Relaxed structures: UOSe

The amount of Cl in UOSe was varied, by putting it in place of one Se atom in cells of 24 and 12 atoms. In each cell the atoms and the lattice relaxed.

UOSe (P4/nmm), spin-polarized, relaxed in r2SCAN:
{"group": "P4/nmm", "origin": 2, "cell": {"a": 3.936, "c": 6.98}, "sites": [["O", "2a", 0.25, 0.75, 0], ["Se", "2c", 0.25, 0.25, 0.3651], ["U", "2c", 0.25, 0.25, 0.8161]]}

Cl substituting for Se in UOSe (P4/nmm), 12.5% Cl, spin-polarized, relaxed in PBEsol:
{"group": "I4mm", "cell": {"a": 7.642, "c": 13.884}, "sites": [["Cl", "2a", 0, 0, 0.3216], ["O", "8d", 0, 0.2485, 0.4984], ["O", "8d", 0, 0.2491, 0.9996], ["Se", "2a", 0, 0, 0.8139], ["Se", "4b", 0, 0.5, 0.3145], ["Se", "8c", 0.2484, 0.2484, 0.1852], ["U", "2a", 0, 0, 0.0928], ["U", "2a", 0, 0, 0.5934], ["U", "4b", 0, 0.5, 0.0928], ["U", "8c", 0.2474, 0.2474, 0.9078]]}

Cl substituting for Se in UOSe (P4/nmm), 12.5% Cl, spin-polarized, relaxed in r2SCAN:
{"group": "I4mm", "cell": {"a": 7.865, "c": 14.011}, "sites": [["Cl", "2a", 0, 0, 0.3231], ["O", "8d", 0, 0.2482, 0.4977], ["O", "8d", 0, 0.2495, 0.9994], ["Se", "2a", 0, 0, 0.8175], ["Se", "4b", 0, 0.5, 0.3173], ["Se", "8c", 0.248, 0.248, 0.1815], ["U", "2a", 0, 0, 0.0892], ["U", "2a", 0, 0, 0.5905], ["U", "4b", 0, 0.5, 0.0971], ["U", "8c", 0.2475, 0.2475, 0.9092]]}

Cl substituting for Se in UOSe (P4/nmm), 25% Cl, spin-polarized, relaxed in PBEsol:
12
Lattice="-3.8295 3.8295 0 -3.8295 -3.8295 0 0 -3.8295 6.9313" pbc="T T T"
U -5.744 0 1.261
U -1.915 0 1.316
Se -3.829 -1.915 2.569
Se -3.829 1.915 2.569
Se -5.744 -3.829 4.367
Cl -1.915 -3.829 4.442
U -3.829 -5.744 5.658
U -3.829 -1.915 5.658
O -3.817 -3.829 6.903
O -5.744 -1.902 6.903
O -1.915 -1.927 6.903
O -3.842 0 6.903
